Relaxed structures: WMoSe3Te

A uniaxial stress strained a sheet of WMoSe3Te along a shortest lattice vector. Positive strain is tensile. The atoms and the rest of the lattice relaxed, so that the only stress is the imposed one.

A sheet of WMoSe3Te, relaxed in PBEsol (GPAW):
6
Lattice="0 -5.7459 0 3.3207 0 0 0 0 16.57" pbc="T T F"
Te 1.66 -1.055 6.517
Se 0 -3.923 6.743
W 1.66 -4.863 8.398
Mo 0 -2.026 8.397
Se 1.66 -1.047 10.021
Se 0 -3.928 10.061

A sheet of WMoSe3Te, -1.5% uniaxial strain along a shortest lattice vector, relaxed in PBEsol (GPAW):
6
Lattice="0 -5.7612 0 3.271 0 0 0 0 16.57" pbc="T T F"
Te 1.636 -1.056 6.508
Se 0 -3.931 6.735
W 1.636 -4.882 8.397
Mo 0 -2.036 8.397
Se 1.636 -1.048 10.029
Se 0 -3.935 10.069

A sheet of WMoSe3Te, -0.75% uniaxial strain along a shortest lattice vector, relaxed in PBEsol (GPAW):
6
Lattice="0 -5.7536 0 3.2959 0 0 0 0 16.57" pbc="T T F"
Te 1.648 -1.055 6.513
Se 0 -3.927 6.739
W 1.648 -4.872 8.397
Mo 0 -2.031 8.397
Se 1.648 -1.048 10.025
Se 0 -3.931 10.065

A sheet of WMoSe3Te, +0.75% uniaxial strain along a shortest lattice vector, relaxed in PBEsol (GPAW):
6
Lattice="0 -5.7377 0 3.3457 0 0 0 0 16.57" pbc="T T F"
Te 1.673 -1.054 6.521
Se 0 -3.919 6.747
W 1.673 -4.853 8.398
Mo 0 -2.021 8.396
Se 1.673 -1.047 10.017
Se 0 -3.924 10.058

A sheet of WMoSe3Te, +1.5% uniaxial strain along a shortest lattice vector, relaxed in PBEsol (GPAW):
6
Lattice="0 -5.7293 0 3.3707 0 0 0 0 16.57" pbc="T T F"
Te 1.685 -1.054 6.525
Se 0 -3.915 6.751
W 1.685 -4.843 8.398
Mo 0 -2.016 8.396
Se 1.685 -1.046 10.013
Se 0 -3.919 10.054

A sheet of WMoSe3Te, +1.5% uniaxial strain along a shortest lattice vector, other dimensions held, relaxed in PBEsol (GPAW):
6
Lattice="0 -5.7461 0 3.3707 0 0 0 0 16.57" pbc="T T F"
Te 1.685 -1.056 6.527
Se 0 -3.926 6.752
W 1.685 -4.858 8.398
Mo 0 -2.023 8.396
Se 1.685 -1.049 10.011
Se 0 -3.931 10.053
